Computed properties of Hf8ZrTi3N4 (C2/m)

This crystal was built from Hf2TiN (Immm) by replacing 25% of the Ti by Zr in an ordered pattern.

How was it computed?
r2SCAN: meta-GGA DFT (VASP), gave the structure
PBEsol: plane-wave DFT (VASP), relaxed for itself
PET-MAD-S 1.6: machine-learned potential, relaxed for itself

Computing times, on virtual CPUs of a shared Intel Xeon server
Method | k-points | One run
r2SCAN (VASP) | 7×5×5 | 5.6 min on 16 CPUs
PBEsol (VASP) | 7×5×5 | 3.4 min on 12 CPUs
PET-MAD-S 1.6 | n/a | under 1 s on 1 CPU
One run is the wall time to compute the 16-atom cell from scratch, at fixed geometry with those k-points, plus any analysis of its bands, orbitals and charges, which differs between methods.

The density of states is a broadened average over interpolated bands, and can be 20% or more from the value at the Fermi level itself.

What does the calculation predict?
Property | r2SCAN | PBEsol | PET-MAD-S 1.6
Formation energy (eV/atom) | −1.041 | −1.032 | −0.973
Volume per atom (Å³) | 16.53 | 16.18 | 16.50
Bulk modulus (GPa) | n/a | n/a | 140
Density of states within 0.4 eV of E_F (states/eV per atom) | 0.54 | 0.62 | n/a

It has no band gap in r2SCAN, and the states at the Fermi level are mainly Hf d and Ti d.

What is known of its stability?
At 0 K, PET-MAD-S 1.6 finds no imaginary vibration in a supercell of 32 atoms. Its r2SCAN energy of mixing from Hf2TiN and Hf2ZrN in the Immm structure is +15 meV/atom.

Where are the atoms?
data_Hf8ZrTi3N4
_symmetry_space_group_name_H-M 'C2/m'
_symmetry_Int_Tables_number 12
_cell_length_a 10.643
_cell_length_b 9.648
_cell_length_c 5.319
_cell_angle_alpha 90
_cell_angle_beta 104.48
_cell_angle_gamma 90
loop_
_atom_site_label
_atom_site_fract_x
_atom_site_fract_y
_atom_site_fract_z
N1 0.132 0 0.394
N2 0.3767 0 0.1284
Zr1 0 0 0
Ti1 0.7472 0 0.2428
Ti2 0 0.5 0.5
Hf1 0.2527 0.1564 0.2541
Hf2 0 0.1568 0.5
Hf3 0 0.3437 0